Ca4Al3CoO10 (C2)

Ca4Al3CoO10 was derived from Ca2Al2O5 (Ima2) by replacing 25% of the Al by Co in an ordered pattern.

Method
Structure relaxed by r2SCAN in our DFT code. Also run on that structure: the hybrid HSE06 (our DFT code). Relaxed separately: PBEsol (our DFT code).

Computing times, on virtual CPUs of a shared AMD EPYC server
Method | k-points | One run
r2SCAN (our DFT code) | 6×6×6 | 3.8 min on 2 CPUs
r2SCAN (VASP) | 6×6×6 | not given
PBEsol (our DFT code) | 6×6×6 | 3.4 min on 1 CPU
r2SCAN (our DFT code, second run) | 6×6×6 | 3.7 min on 2 CPUs
HSEsol (our DFT code) | 4×4×4 | 2.9 min on 4 CPUs
HSE06 (our DFT code) | 6×6×6 | 2.7 min on 16 CPUs
One run is the wall time to compute the 18-atom cell from scratch, at fixed geometry with those k-points, plus any analysis of its bands, orbitals and charges, which differs between methods.

The spins were started parallel, and another order may lie lower.

Properties
Method | Band gap (eV) | Formation energy (eV/atom) | Spin moment per atom (μB) | Volume per atom (Å³)
r2SCAN | 0.57 | −3.005 | 0.11 | 11.43
HSE06 | 2.52 | n/a | 0.11 | n/a
PBEsol | 0.00 | −2.781 | 0.11 | 11.33

In r2SCAN the valence edge is mainly Co d and O p; the conduction edge is mainly Co d and O p. PBEsol+DMFT in the program w2dynamics has no result, as its moments came out too far above those with which the cell was relaxed.

Stability
Its r2SCAN energy of mixing from Ca2Al2O5 and Ca2Co2O5 in the Ima2 structure is +9 meV/atom.

Structure
{"space_group": "C2 (No. 5)", "abc_angstrom": [15.477, 5.201, 5.433], "angles": [90, 109.71, 90], "sites": [["O", "4c", 0.2507, 0.3738, 0.6113], ["O", "4c", 0.0119, 0.2449, 0.2629], ["O", "4c", 0.0115, 0.7439, 0.2571], ["O", "4c", 0.1562, 0.4578, 0.0733], ["O", "4c", 0.3662, 0.4816, 0.3207], ["Co", "2a", 0, 0.4927, 0], ["Al", "2b", 0, 0.9927, 0.5], ["Al", "4c", 0.245, 0.0374, 0.6725], ["Ca", "4c", 0.1097, 0.0045, 0.0816], ["Ca", "4c", 0.1084, 0.498, 0.6333]]}